Relaxed structures: Ti5GeSi2

One point defect at a time was put into Ti5GeSi2: Ge-on-Ti antisite (14-fold site); Ti vacancy (11-fold site); N interstitial. The perfect cell has 32 atoms. Its lattice was held, and the atoms relaxed.

A neutral Ge-on-Ti antisite (14-fold site) in Ti5GeSi2 (Fmmm), 32-atom cell, relaxed in r2SCAN:
{"group": "C2/m", "cell": {"a": 9.289, "b": 11.494, "c": 9.289, "beta": 90.0}, "sites": [["Ge", "2a", 0, 0, 0], ["Ge", "4g", 0, 0.2665, 0], ["Ge", "4h", 0, 0.2495, 0.5], ["Si", "4i", 0.1191, 0.5, 0.2485], ["Si", "4i", 0.1238, 0, 0.743], ["Si", "4i", 0.2427, 0.5, 0.8751], ["Si", "4i", 0.2492, 0, 0.3818], ["Ti", "2b", 0, 0.5, 0], ["Ti", "2c", 0, 0, 0.5], ["Ti", "2d", 0, 0.5, 0.5], ["Ti", "8j", 0.0834, 0.1491, 0.2449], ["Ti", "8j", 0.0855, 0.3501, 0.7492], ["Ti", "8j", 0.2439, 0.1489, 0.9179], ["Ti", "8j", 0.2499, 0.1502, 0.5868]]}

A neutral Ge-on-Ti antisite (14-fold site) in Ti5GeSi2 (Fmmm), 32-atom cell, relaxed in PBEsol (doubtful: it relaxed to a cell whose proportions differ from the given one's by over 8%):
{"group": "C2/m", "cell": {"a": 9.244, "b": 11.347, "c": 9.244, "beta": 90.0}, "sites": [["Ge", "2a", 0, 0, 0], ["Ge", "4g", 0, 0.2652, 0], ["Ge", "4h", 0, 0.2494, 0.5], ["Si", "4i", 0.1181, 0.5, 0.2484], ["Si", "4i", 0.1232, 0, 0.7429], ["Si", "4i", 0.2422, 0.5, 0.8758], ["Si", "4i", 0.2493, 0, 0.3826], ["Ti", "2b", 0, 0.5, 0], ["Ti", "2c", 0, 0, 0.5], ["Ti", "2d", 0, 0.5, 0.5], ["Ti", "8j", 0.0841, 0.1497, 0.2457], ["Ti", "8j", 0.0859, 0.3491, 0.7494], ["Ti", "8j", 0.2448, 0.1494, 0.9176], ["Ti", "8j", 0.25, 0.3489, 0.413]]}

A neutral Ti vacancy (11-fold site) in Ti5GeSi2 (Fmmm), 32-atom cell, relaxed in r2SCAN:
31
Lattice="-3.2842 3.2842 -5.747 3.2842 -3.2842 -5.747 -6.5683 -6.5683 0" pbc="T T T"
Ti -4.3 -5.55 -9.777
Ti -2.142 -1.08 -9.791
Ge -6.534 -6.591 -8.617
Ge -3.239 -3.328 -8.624
Ti -4.375 -1.091 -7.607
Ti -1.055 -2.241 -7.469
Ti -2.231 1.053 -7.519
Ti -4.333 -7.617 -7.432
Ti -2.21 -5.494 -7.426
Ti -5.416 -4.449 -7.406
Si -7.429 -4.145 -5.809
Si -5.705 -2.421 -5.836
Si -2.44 -0.865 -5.801
Si -4.149 0.844 -5.801
Ti -3.284 -9.849 -5.749
Ti -6.565 -6.569 -5.749
Ti -3.293 -3.273 -5.738
Si 0.857 -2.427 -5.739
Ti -6.558 -0.009 -5.738
Si -2.419 -7.387 -5.639
Si -4.103 -5.704 -5.639
Si -0.887 -4.171 -5.644
Ti -4.373 -1.089 -4.067
Ti -2.211 1.073 -4.065
Ti -4.386 -7.67 -4.005
Ti -5.55 -4.3 -4.03
Ti -1.08 -2.142 -4.044
Ge -6.591 -6.534 -2.87
Ge -3.328 -3.239 -2.877
Ti -4.449 -5.416 -1.659
Ti -2.241 -1.055 -1.722

A neutral Ti vacancy (11-fold site) in Ti5GeSi2 (Fmmm), 32-atom cell, relaxed in PBEsol (doubtful: it relaxed to a cell whose proportions differ from the given one's by over 8%):
31
Lattice="-3.2684 3.2684 -5.6737 3.2684 -3.2684 -5.6737 -6.5367 -6.5367 0" pbc="T T T"
Ti -2.126 -1.08 -9.656
Ti -4.275 -5.529 -9.644
Ge -6.5 -6.564 -8.504
Ge -3.225 -3.312 -8.52
Ti -4.356 -1.088 -7.536
Ti -1.047 -2.241 -7.378
Ti -2.218 1.05 -7.432
Ti -4.31 -7.579 -7.333
Ti -2.198 -5.466 -7.336
Ti -5.394 -4.422 -7.329
Si -5.672 -2.404 -5.768
Ti -3.268 -9.799 -5.673
Ti -6.53 -6.536 -5.673
Si -7.399 -4.13 -5.741
Ti -3.281 -3.251 -5.675
Si 0.854 -2.415 -5.656
Si -2.424 -0.862 -5.734
Ti -6.519 -0.012 -5.675
Si -4.13 0.845 -5.734
Si -2.395 -7.35 -5.558
Si -4.082 -5.663 -5.558
Si -0.903 -4.172 -5.537
Ti -5.529 -4.275 -3.97
Ti -1.08 -2.126 -3.982
Ti -4.35 -1.082 -4.011
Ti -2.201 1.067 -4.007
Ti -4.362 -7.63 -3.937
Ge -6.564 -6.5 -2.83
Ge -3.312 -3.225 -2.847
Ti -4.422 -5.394 -1.655
Ti -2.241 -1.047 -1.704

A neutral N interstitial in Ti5GeSi2 (Fmmm), 32-atom cell, relaxed in r2SCAN:
33
Lattice="-3.2842 3.2842 -5.747 3.2842 -3.2842 -5.747 -6.5683 -6.5683 0" pbc="T T T"
Ti -4.36 -5.495 -9.793
Ti -2.218 -1.06 -9.784
Ge 0.039 -0.117 -8.68
Ge -3.285 -3.281 -8.626
N -7.403 -4.119 -7.716
Ti -4.355 -7.639 -7.453
Ti -2.228 -5.512 -7.47
Ti -1.086 -2.187 -7.463
Ti -4.351 -1.067 -7.462
Ti -2.243 1.041 -7.484
Ti -5.46 -4.385 -7.434
Si -0.847 -4.131 -5.789
Si 0.856 -2.429 -5.754
Si -2.436 -7.416 -5.707
Ti -0.002 -6.555 -5.742
Si -4.132 -5.72 -5.707
Si -7.429 -4.145 -5.729
Ti -3.271 -3.286 -5.742
Ti 3.26 -3.27 -5.728
Si -5.676 -2.392 -5.723
Si -2.429 -0.874 -5.736
Ti 0.014 -0.024 -5.728
Si -4.159 0.855 -5.736
Ti -2.144 -5.428 -4.085
Ti -2.21 1.074 -4.083
Ti -4.366 -7.651 -4.004
Ti -5.495 -4.36 -4.046
Ti -1.06 -2.218 -4.037
Ti -4.358 -1.074 -4.012
Ge -3.281 -3.285 -2.878
Ge -0.117 0.039 -2.933
Ti -4.385 -5.46 -1.687
Ti -2.187 -1.086 -1.716

A neutral N interstitial in Ti5GeSi2 (Fmmm), 32-atom cell, relaxed in PBEsol (doubtful: it relaxed to a cell whose proportions differ from the given one's by over 8%):
33
Lattice="-3.2684 3.2684 -5.6737 3.2684 -3.2684 -5.6737 -6.5367 -6.5367 0" pbc="T T T"
Ti -4.336 -5.468 -9.661
Ti -2.209 -1.057 -9.651
Ge 0.036 -0.1 -8.567
Ge -3.269 -3.265 -8.516
N -7.383 -4.115 -7.608
Ti -4.331 -7.6 -7.37
Ti -2.215 -5.483 -7.384
Ti -1.078 -2.177 -7.378
Ti -4.326 -1.058 -7.378
Ti -2.243 1.025 -7.39
Ti -5.433 -4.352 -7.349
Ti -0.003 -6.524 -5.67
Si -0.847 -4.116 -5.714
Ti -3.256 -3.272 -5.67
Ti 3.245 -3.255 -5.659
Si 0.855 -2.413 -5.682
Si -2.414 -0.877 -5.659
Ti 0.013 -0.023 -5.659
Si -4.146 0.855 -5.659
Si -2.419 -7.385 -5.64
Si -4.116 -5.687 -5.64
Si -7.399 -4.131 -5.648
Si -5.643 -2.375 -5.649
Ti -4.341 -7.609 -3.952
Ti -2.141 -5.41 -4.02
Ti -5.468 -4.336 -3.988
Ti -1.057 -2.209 -3.978
Ti -2.204 1.065 -4.015
Ti -4.335 -1.066 -3.947
Ge -0.1 0.036 -2.894
Ge -3.265 -3.269 -2.842
Ti -4.352 -5.433 -1.676
Ti -2.177 -1.078 -1.705
